Crystal record: PbSnCl4 (C2/m)

The starting structure is that of PbI2 (R-3m), with I replaced by Cl and half of the Pb replaced by Sn in one ordered arrangement.

How was it computed?
Structure relaxed by rev-vdW-DF2 in the program Quantum ESPRESSO. Also run on that structure: G0W0@PBE (ABINIT) and GLLB-SC (GPAW).

Computing times, on virtual CPUs of a shared server
Method | k-points | One run
rev-vdW-DF2 (Quantum ESPRESSO) | 6×6×3 | 3.1 min on 8 CPUs
GLLB-SC (GPAW) | 6×6×3 | not given
HSE06 (VASP) | 3×3×2 | not given
G0W0@PBE (ABINIT) | 3×3×2 | not given
One run is the wall time to compute the 6-atom cell from scratch, at fixed geometry with those k-points, plus any analysis of its bands, orbitals and charges, which differs between methods.

A machine-learned potential finds that this structure, once disturbed, distorts and gains at least 31 meV per atom. The G0W0@PBE gap is rough, as its k-mesh is coarse. Spin-orbit coupling is left out of the properties listed below, though the crystal holds Pb.

Where are the atoms?
The crystal is monoclinic (C2/m). Its primitive cell in JSON:
{"lattice_angstrom": [[5.3684, -2.2166, -0.3263], [5.3684, 2.2166, -0.3263], [-1.3735, 0.0, 7.5556]], "species": ["Cl", "Cl", "Cl", "Cl", "Sn", "Pb"], "fractional": [[0.8686, 0.8686, 0.6189], [0.6337, 0.6337, 0.874], [0.3663, 0.3663, 0.126], [0.1314, 0.1314, 0.3811], [0.5, 0.5, 0.5], [0.0, 0.0, 0.0]]}

What does the calculation predict?
Property | rev-vdW-DF2 | G0W0@PBE | GLLB-SC
Band gap (eV) | 2.43 | 3.93 | 4.30
Formation energy (eV/atom) | −1.207 | n/a | n/a
Volume per atom (Å³) | 29.64 | n/a | n/a
Harmonic-mean electron mass (m_e) | 0.784 | n/a | 0.850

In rev-vdW-DF2 the gap is indirect; the valence edge is mainly Cl p and Sn s; the conduction edge is mainly Sn p and Pb p. LDA in the program VASP has no result, as it relaxes the parent to another structure.